Relaxed structures: HfZrO4

Films of HfZrO4 with (010) faces were cut to different thicknesses. Each has the bulk's composition, and bare surfaces. Indices refer to the conventional cell of the ordered crystal (P21/m). On the tetragonal axes of the simpler crystal in which Zr and Hf aren't told apart, (010) is of the type {100}. The in-plane lattice was held at the bulk's, and all atoms relaxed.

The (010) surface of HfZrO4 (P21/m), 7.2 Å film, relaxed in PBEsol (VASP):
24
Lattice="6.2731 -0.0007 0 -2.2064 5.8712 0 0 0 18.3634" pbc="T T F"
O 4.072 0.397 6.413
O 1.845 2.006 6.358
O -0.126 3.385 6.41
O 3.851 4.911 6.354
Zr -0.118 1.169 6.746
Hf 1.907 4.11 6.788
Hf 2.975 1.201 7.869
Zr -1.267 4.134 7.871
O 1.052 0.373 8.148
O 3.071 3.29 8.173
O 5.098 1.882 8.309
O 0.881 4.834 8.349
O 3.186 1.037 10.014
O -1.032 3.988 10.054
O 0.996 2.58 10.19
O 3.014 5.497 10.215
Zr 5.334 1.737 10.492
Hf 1.092 4.67 10.494
Hf 2.16 1.76 11.575
Zr 4.184 4.702 11.617
O 0.215 0.959 12.009
O 4.193 2.485 11.954
O 2.222 3.865 12.005
O -0.005 5.473 11.95
